Computed properties of Sc3ZrO (Cm)

The starting structure is a calculated one from the Alexandria database (agm005852614).

Method
We optimised the atoms and lattice with plane-wave r2SCAN in our DFT code, keeping the symmetry. For comparison we relaxed it with the hybrid HSE06 (our DFT code) and PBEsol (our DFT code).

Computing times, on virtual CPUs of a shared AMD EPYC server
Method | k-points | One run
r2SCAN (our DFT code) | 6×6×6 | 2.7 min on 1 CPU
PBEsol (our DFT code) | 6×6×6 | 93 s on 1 CPU
r2SCAN (our DFT code, second run) | 6×6×6 | 1.7 min on 1 CPU
HSE06 (our DFT code) | 6×6×6 | 3.8 min on 8 CPUs
One run is the wall time to compute the 10-atom cell from scratch, at fixed geometry with those k-points, plus any analysis of its bands, orbitals and charges, which differs between methods.

HSE06 tends to make a metal's bands too wide and its moments too large, so a GGA is often nearer to measurement. The density of states is a broadened average over interpolated bands, and can be 20% or more from the value at the Fermi level itself.

Properties
Formation energy (eV/atom): r2SCAN gives −1.275, HSE06 gives −1.220, PBEsol gives −1.222
Volume per atom (Å³): r2SCAN gives 19.18, HSE06 gives 19.28, PBEsol gives 18.46
Bulk modulus (GPa): r2SCAN gives 88, PBEsol gives 90
Density of states within 0.4 eV of E_F (states/eV per atom): r2SCAN gives 1.03, HSE06 gives 0.74, PBEsol gives 1.08
Shear modulus (GPa): r2SCAN gives 46, PBEsol gives 49
Debye temperature from elasticity (K): r2SCAN gives 410, PBEsol gives 419

It has no band gap in r2SCAN, and the states at the Fermi level are mainly Sc d and Zr d. It has none in HSE06 either. LDA in the program GPAW has no result, as it didn't converge within the allowed steps.

Stability
At 0 K, PBEsol finds no imaginary vibration at the zone centre.

Structure
The crystal is monoclinic, Cm (No. 8), with a = 10.321 Å, b = 6.464 Å, c = 5.750 Å, β = 90.0°. Its sites are O 2a (0.1310, 0, 0.310), 2a (0.8723, 0, 0.312); Sc 2a (0, 0, 0.004), 2a (0.2422, 0, 0.638), 4b (0.0017, 0.248, 0.461), 4b (0.2519, 0.253, 0.165); Zr 2a (0.5023, 0, 0.949), 2a (0.7557, 0, 0.650).